Crystal record: Pt4Mn3Al (Im-3m)

This crystal was derived from NiAl (Pm-3m) by replacing 75% of the Al by Mn in an ordered pattern, then replacing Ni by Pt.

The geometry is from PBEsol (our DFT code, 420 eV cutoff) under symmetry constraints. Values from the machine-learned potential MACE-MPA-0, r2SCAN (our DFT code) and optB88-vdW (VASP) follow a separate relaxation.

Computing times, on virtual CPUs of a shared Intel Xeon (Granite Rapids) server
Method | k-points | One run
PBEsol (our DFT code) | 9×9×9 | 2.1 min on 1 CPU
optB88-vdW (VASP) | 9×9×9 | not given
r2SCAN (our DFT code) | 9×9×9 | 2 min on 1 CPU
MACE-MPA-0 | n/a | under 1 s on 1 CPU
One run is the wall time to compute the 8-atom cell from scratch, at fixed geometry with those k-points, plus any analysis of its bands, orbitals and charges, which differs between methods.

A machine-learned potential finds that this structure, once disturbed, distorts and gains at least 47 meV per atom. The density of states is a broadened average over interpolated bands, and can be 20% or more from the value at the Fermi level itself. The formation energy's elemental references include antiferromagnetic fcc Mn. Bulk Pt4Mn3Al was computed with parallel spins. At its relaxed geometry under PBEsol, the lower of two antiparallel starts ends about 85 meV per magnetic atom lower, so the moment, gap and stability given are not the ground state's.

The crystal is cubic (Im-3m). Its primitive cell in POSCAR format:
Pt4Mn3Al
1.0
-3.07 3.07 3.07
3.07 -3.07 3.07
3.07 3.07 -3.07
Mn Al Pt
3 1 4
Direct
0.5 0.5 0.5
0.5 0 0
0 0.5 0
0 0 0.5
0 0 0
0 0.5 0.5
0.5 0.5 0
0.5 0 0.5

Property | PBEsol | MACE-MPA-0 | r2SCAN | optB88-vdW
Formation energy (eV/atom) | −0.403 | −0.546 | −0.743 | n/a
Spin moment per atom (μB) | 1.62 | n/a | 1.72 | 1.63
Volume per atom (Å³) | 14.47 | 14.93 | 14.90 | 15.03
Density of states at E_F (states/eV per atom) | 0.57 | n/a | 0.48 | 0.58
Highest phonon at Γ (cm⁻¹) | 255 | 244 | n/a | n/a

It has no band gap in PBEsol, and the states at the Fermi level are mainly Pt d and Mn d.

At 0 K, PBEsol finds it unstable against strain.